Relaxed structures: Ti2CN

One point defect at a time was put into Ti2CN: C vacancy; Ti vacancy (next to 4 C and 2 N). The perfect cell has 32 atoms. Its lattice was held, and the atoms relaxed.

A neutral C vacancy in Ti2CN (P4/mmm), 32-atom cell, relaxed in PBE (VASP):
{"group": "I4/mmm", "cell": {"a": 8.576, "c": 8.58}, "sites": [["C", "2a", 0, 0, 0], ["C", "4c", 0, 0.5, 0], ["C", "8h", 0.2478, 0.2478, 0.5], ["N", "16n", 0, 0.2478, 0.2518], ["Ti", "4d", 0, 0.5, 0.25], ["Ti", "4e", 0, 0, 0.2386], ["Ti", "8f", 0.25, 0.25, 0.25], ["Ti", "8i", 0, 0.2496, 0], ["Ti", "8j", 0, 0.2603, 0.5]]}

A neutral Ti vacancy (next to 4 C and 2 N) in Ti2CN (P4/mmm), 32-atom cell, relaxed in PBE (VASP):
{"group": "I4/mmm", "cell": {"a": 8.576, "c": 8.58}, "sites": [["C", "8i", 0, 0.2552, 0], ["C", "8j", 0, 0.2499, 0.5], ["N", "4d", 0, 0.5, 0.25], ["N", "4e", 0, 0, 0.259], ["N", "8f", 0.25, 0.25, 0.25], ["Ti", "2b", 0, 0, 0.5], ["Ti", "4c", 0, 0.5, 0], ["Ti", "8h", 0.248, 0.248, 0], ["Ti", "16n", 0, 0.2461, 0.2462]]}
